Relaxed structures: Pd2LiBi

Films of Pd2LiBi with (110) faces were cut to different thicknesses. Each has the bulk's composition, and bare surfaces. The in-plane lattice was held at the bulk's, and all atoms relaxed.

The (110) surface of Pd2LiBi (Fm-3m), 4.6 Å film, relaxed in PBEsol (VASP):
8
Lattice="4.56 0 0 0 6.4487 0 0 0 15.2802" pbc="T T F"
Li 2.28 0 6.265
Bi 2.28 3.224 6.328
Pd 0 1.789 6.868
Pd 0 4.66 6.868
Pd 2.28 1.435 8.412
Pd 2.28 5.014 8.412
Bi 0 0 8.953
Li 0 3.224 9.015

The (110) surface of Pd2LiBi (Fm-3m), 6.8 Å film, relaxed in PBEsol (VASP):
12
Lattice="4.56 0 0 0 6.4487 0 0 0 17.5604" pbc="T T F"
Bi 2.28 3.224 6.329
Li 2.28 0 6.51
Pd 0 1.755 6.756
Pd 0 4.694 6.756
Bi 0 0 8.78
Pd 2.28 1.755 8.78
Li 0 3.224 8.78
Pd 2.28 4.694 8.78
Pd 0 1.755 10.805
Pd 0 4.694 10.805
Li 2.28 0 11.051
Bi 2.28 3.224 11.232

The (110) surface of Pd2LiBi (Fm-3m), 9.1 Å film, relaxed in PBEsol (VASP):
16
Lattice="4.56 0 0 0 6.4487 0 0 0 19.8407" pbc="T T F"
Bi 2.28 3.224 6.135
Li 2.28 0 6.477
Pd 0 1.828 6.861
Pd 0 4.621 6.861
Pd 2.28 1.713 8.581
Pd 2.28 4.736 8.581
Bi 0 0 8.857
Li 0 3.224 9.031
Li 2.28 0 10.81
Bi 2.28 3.224 10.984
Pd 0 1.511 11.26
Pd 0 4.937 11.26
Pd 2.28 1.396 12.98
Pd 2.28 5.052 12.98
Li 0 3.224 13.364
Bi 0 0 13.706
